Crystal record: Pt2AgGa (P4/mmm)

The starting structure is a calculated one from the Alexandria database (agm001118723).

How was it computed?
The geometry is from r2SCAN (our DFT code, 500 eV cutoff) under symmetry constraints. Values from the hybrid HSE06 (our DFT code) follow a separate relaxation.

Computing times, on virtual CPUs of a shared AMD EPYC server
Method | k-points | One run
r2SCAN (our DFT code) | 14×14×6 | 40 s on 1 CPU
TM (VASP) | 14×14×6 | not given
LAK (VASP) | 14×14×6 | not given
HSE06 (our DFT code) | 11×11×5 | 31 s on 4 CPUs
HISS+SOC (our DFT code) | 11×11×5 | 56 s on 16 CPUs
One run is the wall time to compute the 4-atom cell from scratch, at fixed geometry with those k-points, plus any analysis of its bands, orbitals and charges, which differs between methods.

The plasma energy is the unscreened one, from the bands' slopes on the Fermi surface, which was sampled on a fine grid of its own, and not on the k-mesh. It is not the plasmon's energy, which is shifted by transitions between bands. Among metals that have been measured, Drude fits to optical data mostly come within 10% of such values for simple and noble metals. They are up to about 40% lower for transition metals and their compounds, and lower still for strongly correlated ones. The mean over directions is a root mean square. Spin-orbit coupling can matter with Pt: in tests on metals with 5d elements, it lowered the plasma energy by 5% typically and 17% at most. The resistivity is only the part that phonons cause in a perfect, ordered crystal, by the Boltzmann equation with harmonic phonons and no thermal expansion. In tests, half of 74 compounds measured 1.1 to 2 times r2SCAN's value, or 1.2 to 2.1 times PBEsol's, in part from their defects. A quarter measured more, carbides often several times as much, and a few about a third less than was computed. Spin-orbit coupling is left out, and can matter with Pt: in tests with Ta, W, Re, Ir and Pt, leaving it out put the resistivity 4 to 36% low. The mean over directions is the inverse of the mean conductivity, and is near a polycrystal's value. HSE06 tends to make a metal's bands too wide and its moments too large, so a GGA is often nearer to measurement.

Where are the atoms?
data_Pt2AgGa
_symmetry_space_group_name_H-M 'P4/mmm'
_symmetry_Int_Tables_number 123
_cell_length_a 2.893
_cell_length_b 2.893
_cell_length_c 7.355
_cell_angle_alpha 90
_cell_angle_beta 90
_cell_angle_gamma 90
loop_
_atom_site_label
_atom_site_fract_x
_atom_site_fract_y
_atom_site_fract_z
Ga1 0.5 0.5 0.5
Ag1 0.5 0.5 0
Pt1 0 0 0.281

What does the calculation predict?
Method | Formation energy (eV/atom) | Volume per atom (Å³) | Resistivity from phonons at 300 K (mean over directions), in μΩ cm | Drude plasma energy (mean over directions), in eV
r2SCAN | −0.430 | 15.39 | 3.81 | 6.93
HSE06 | −0.529 | 15.44 | n/a | n/a

It has no band gap in r2SCAN. It has none in HSE06 or HISS+SOC either.

What is known of its stability?
At 0 K, r2SCAN finds no imaginary vibration in a supercell of 200 atoms.